Tl2V3BiO8 (C2/m)

The starting structure is that of Li2Fe3BiO8 (R-3m), with Fe replaced by V, and Li replaced by Tl.

VASP relaxed the atoms and the lattice in PBE+U, with PBE PAW potentials (O, V_pv, Tl_d, Bi), a 520 eV cutoff, Gaussian smearing of 0.05 eV, U = 3.25 eV on V d and 5×5×5 k-points along the computed cell's own vectors. r2SCAN was run once at that geometry, with no U, from the same starting spins. The spins are collinear and spin–orbit coupling is left out, so no moment has an orbital part. An atom's moment is the part within a sphere round it, so the atoms' moments needn't add up to the cell's. In a test, such moments on V to Ni lay typically 0.2 to 0.4 μB from measured ordered moments. In a test, a search of spin orders like the one below ended with antiparallel spins for three in four known antiferromagnets, and with parallel ones for seven in eight ferromagnets.

Computing times, on virtual CPUs of a shared Intel Xeon server
Method | k-points | Work | Runs | Total CPU time
PBE+U (VASP) | 5×5×5 | 1 cell of 14 atoms, relaxed | 11 | 11 h
r2SCAN (VASP) | 5×5×5 | 1 cell of 14 atoms, fixed geometry | 1 | 89 min
A total includes any relaxation, mostly from another method's geometry, and further runs for band edges, spin states, other properties or references, whose cells and meshes can differ.

A machine-learned potential finds that the relaxed structure, once disturbed, distorts and gains about 53 meV per atom or more. The PBE+U formation energy is against the pure elements, each relaxed by the same method but with no U on V. It includes the fitted corrections of Wang et al. (2021) that the Materials Project uses: −0.687 eV for each O and −1.700 eV for each V. In a test on known compounds, such values lay typically 0.05 eV per atom from measured enthalpies, and over 0.18 in one case of ten. It doesn't show whether the crystal is stable against other compounds.

The crystal is monoclinic (C2/m). Its 14-atom cell in POSCAR format:
Tl2V3BiO8
1.0
3.2149 1.8561 6.1715
-2.9714 1.8643 6.0435
0.1288 -3.5054 6.0435
O V Tl Bi
8 3 2 1
Direct
0.2061 0.2255 0.2255
0.7939 0.7745 0.7745
0.7625 0.1845 0.7422
0.7625 0.7422 0.1845
0.1849 0.7458 0.7458
0.8151 0.2542 0.2542
0.2375 0.2578 0.8155
0.2375 0.8155 0.2578
0 0 0.5
0 0.5 0
0.5 0 0
0.6211 0.6396 0.6396
0.3789 0.3604 0.3604
0 0 0

Spin moments in μB, in the same order of atoms:
PBE+U: 0.00 0.00 −0.02 −0.02 −0.02 −0.02 −0.02 −0.02 1.05 1.05 −1.89 −0.01 −0.01 −0.01
r2SCAN: 0.01 0.01 −0.03 −0.03 −0.01 −0.01 −0.03 −0.03 1.00 1.00 −1.79 −0.01 −0.01 −0.02

Net spin moment of the 14-atom cell: PBE+U gives 0.00 μB, r2SCAN gives 0.00 μB
Formation energy: PBE+U gives −1.898 eV/atom
Volume: PBE+U gives 14.42 Å³ per atom

In PBE+U the state given has antiparallel spins that cancel, and a gap at the computed k-points. Its spins started with sizes of 3 μB on V. The crystal was first relaxed from a start with parallel spins, and two other patterns of signs were then tried at that geometry. The lower lay 3 meV per atom of V below the first state, so it was relaxed in its turn and is the one given. The first had parallel spins, with a net moment of 4.00 μB for this cell. So small a difference leaves the true order open. The relaxation kept the symmetry of the atoms and their starting spins. Any distortions of under 0.02 Å were then averaged out. The crystal started in the space group R-3m and ended in C2/m. That change may belong to this one state at 0 K, and need not be seen in a sample.